Relaxed structures: BeCd3Te4

In BeCd3Te4, a fraction x of the Cd atoms was replaced by Hg. Every composition used one cell of 8 atoms with 3 of these sites, and the atoms and the lattice relaxed.

BeCd3Te4 (I-42m), relaxed in r2SCAN (VASP):
{"group": "I-42m", "cell": {"a": 6.337, "c": 12.585}, "sites": [["Be", "2b", 0, 0, 0.5], ["Cd", "2a", 0, 0, 0], ["Cd", "4d", 0, 0.5, 0.25], ["Te", "8i", 0.2246, 0.2246, 0.6144]]}

BeCd3Te4 (I-42m), relaxed in MS2 (VASP):
{"group": "I-42m", "cell": {"a": 6.293, "c": 12.5}, "sites": [["Be", "2b", 0, 0, 0.5], ["Cd", "2a", 0, 0, 0], ["Cd", "4d", 0, 0.5, 0.25], ["Te", "8i", 0.2244, 0.2244, 0.6144]]}

BeCd3Te4 (I-42m), relaxed in rMS-RPBEl (VASP):
{"group": "I-42m", "cell": {"a": 6.363, "c": 12.655}, "sites": [["Be", "2b", 0, 0, 0.5], ["Cd", "2a", 0, 0, 0], ["Cd", "4d", 0, 0.5, 0.25], ["Te", "8i", 0.2248, 0.2248, 0.6145]]}

BeCd3Te4 (I-42m), relaxed in PBE0 (VASP):
{"group": "I-42m", "cell": {"a": 6.324, "c": 12.57}, "sites": [["Be", "2b", 0, 0, 0.5], ["Cd", "2a", 0, 0, 0], ["Cd", "4d", 0, 0.5, 0.25], ["Te", "8i", 0.2241, 0.2241, 0.6141]]}

BeCd2HgTe4 (I-42m), relaxed in r2SCAN (VASP):
{"group": "I-42m", "cell": {"a": 6.332, "c": 12.621}, "sites": [["Be", "2b", 0, 0, 0.5], ["Cd", "4d", 0, 0.5, 0.25], ["Hg", "2a", 0, 0, 0], ["Te", "8i", 0.2234, 0.2234, 0.6148]]}

BeCd2HgTe4 (I-42m), relaxed in PBEsol (VASP):
{"group": "I-42m", "cell": {"a": 6.266, "c": 12.515}, "sites": [["Be", "2b", 0, 0, 0.5], ["Cd", "4d", 0, 0.5, 0.25], ["Hg", "2a", 0, 0, 0], ["Te", "8i", 0.2235, 0.2235, 0.6147]]}

BeCd2HgTe4 (I-42m), relaxed in MS2 (VASP):
{"group": "I-42m", "cell": {"a": 6.271, "c": 12.55}, "sites": [["Be", "2b", 0, 0, 0.5], ["Cd", "4d", 0, 0.5, 0.25], ["Hg", "2a", 0, 0, 0], ["Te", "8i", 0.2242, 0.2242, 0.6144]]}

BeCd2HgTe4 (I-42m), relaxed in rMS-RPBEl (VASP):
{"group": "I-42m", "cell": {"a": 6.345, "c": 12.698}, "sites": [["Be", "2b", 0, 0, 0.5], ["Cd", "4d", 0, 0.5, 0.25], ["Hg", "2a", 0, 0, 0], ["Te", "8i", 0.2247, 0.2247, 0.6145]]}

BeCd2HgTe4 (I-42m), relaxed in PBE0 (VASP):
{"group": "I-42m", "cell": {"a": 6.312, "c": 12.613}, "sites": [["Be", "2b", 0, 0, 0.5], ["Cd", "4d", 0, 0.5, 0.25], ["Hg", "2a", 0, 0, 0], ["Te", "8i", 0.2235, 0.2235, 0.6143]]}

BeCdHg2Te4 (I-4), relaxed in r2SCAN (VASP):
{"group": "I-4", "cell": {"a": 6.336, "c": 12.623}, "sites": [["Be", "2b", 0, 0, 0.5], ["Cd", "2d", 0, 0.5, 0.75], ["Hg", "2a", 0, 0, 0], ["Hg", "2c", 0, 0.5, 0.25], ["Te", "8g", 0.2229, 0.2243, 0.6143]]}

BeCdHg2Te4 (I-4), relaxed in PBEsol (VASP):
{"group": "I-4", "cell": {"a": 6.272, "c": 12.517}, "sites": [["Be", "2b", 0, 0, 0.5], ["Cd", "2d", 0, 0.5, 0.75], ["Hg", "2a", 0, 0, 0], ["Hg", "2c", 0, 0.5, 0.25], ["Te", "8g", 0.223, 0.2244, 0.6143]]}

BeHg3Te4 (I-42m), relaxed in r2SCAN (VASP):
{"group": "I-42m", "cell": {"a": 6.345, "c": 12.606}, "sites": [["Be", "2b", 0, 0, 0.5], ["Hg", "2a", 0, 0, 0], ["Hg", "4d", 0, 0.5, 0.25], ["Te", "8i", 0.2238, 0.2238, 0.614]]}

BeHg3Te4 (I-42m), relaxed in rMS-RPBEl (VASP):
{"group": "I-42m", "cell": {"a": 6.349, "c": 12.639}, "sites": [["Be", "2b", 0, 0, 0.5], ["Hg", "2a", 0, 0, 0], ["Hg", "4d", 0, 0.5, 0.25], ["Te", "8i", 0.2252, 0.2252, 0.6145]]}
